Relaxed structures: TiO2

In TiO2, one Ti atom in 8 was replaced by Er or W. All runs used one cell of 24 atoms, in which the atoms and the lattice relaxed.

W substituting for Ti in TiO2 (P42/mnm), 1 in 8, spin-polarized, relaxed in PBEsol (VASP):
{"group": "Immm", "cell": {"a": 6.519, "b": 6.573, "c": 11.772}, "sites": [["O", "4e", 0.1956, 0, 0], ["O", "4f", 0.1998, 0, 0.5], ["O", "8l", 0, 0.3023, 0.1228], ["O", "8l", 0, 0.3041, 0.3754], ["O", "8m", 0.1968, 0, 0.2512], ["Ti", "2b", 0, 0.5, 0.5], ["Ti", "4i", 0, 0, 0.1239], ["Ti", "4i", 0, 0, 0.371], ["Ti", "4j", 0, 0.5, 0.2548], ["W", "2d", 0, 0.5, 0]]}
